Crystal record: Dy3Ru4Ni3Ga4 (Immm)

The starting structure is that of Ho3Rh3Ga8 (Immm), with Ho replaced by Dy, Rh replaced by Ni, and the Ga on one of its sites replaced by Ru.

Method
VASP relaxed the atoms and the lattice in PBE, with PBE PAW potentials (Ni_pv, Ga_d, Ru_pv, Dy_3), a 520 eV cutoff, Gaussian smearing of 0.1 eV and 7×7×7 k-points along the computed cell's own vectors. The spins are collinear and spin–orbit coupling is left out, so no moment has an orbital part. An atom's moment is the part within a sphere round it, so the atoms' moments needn't add up to the cell's.

Computing times, on virtual CPUs of a shared server
Method | k-points | Work | Runs | Total CPU time
PBE (VASP) | 7×7×7 | 1 cell of 14 atoms, relaxed | 7 | 35 h
A total includes any relaxation, mostly from another method's geometry, and further runs for band edges, spin states, other properties or references, whose cells and meshes can differ.

A machine-learned potential finds that the relaxed structure, once disturbed, distorts and gains about 7 meV per atom or more. The 4f electrons of Dy are frozen in the core, as in Dy³⁺, so no computed moment includes theirs. By Hund's rules the free ion has 10 μB, from spin and orbit together, and a crystal's field can lower that. The PBE formation energy is against the pure elements, each relaxed by the same method, and has no fitted corrections. In a test on known compounds, such values lay typically 0.05 eV per atom from measured enthalpies, and over 0.18 in one case of ten. It doesn't show whether the crystal is stable against other compounds.

Structure
The crystal is orthorhombic, Immm (No. 71), with a = 4.068 Å, b = 9.206 Å, c = 12.455 Å. These and the sites are of the conventional cell, and the computed one has 14 atoms.

Element | Site | Position | Spin moment in PBE, without the 4f electrons of Dy (μB)
Ni | 2b | 1/2, 0, 0 | 0.00
Ni | 4g | 0, 0.2279, 0 | 0.00
Ga | 8l | 0, 0.2758, 0.3789 | 0.00
Ru | 8l | 0, 0.3691, 0.1846 | 0.00
Dy | 2c | 0, 0, 1/2 | 0.00
Dy | 4i | 0, 0, 0.1756 | 0.00

Results
Net spin moment of the 14-atom cell, without the 4f electrons of Dy: PBE gives 0.00 μB
Formation energy: PBE gives −0.379 eV/atom
Volume: PBE gives 16.66 Å³ per atom

In PBE the state given has no atom with a moment of 0.1 μB or more, and no gap or one of under 0.1 eV. Its spins started with sizes of 1.5 μB on Ni. The crystal was first relaxed from a start with parallel spins, and two other patterns of signs were then tried at that geometry. Both ended with much the same moments as the first. An order that wasn't tried may lie lower. The relaxation kept the symmetry of the atoms and their starting spins. Any distortions of under 0.02 Å were then averaged out.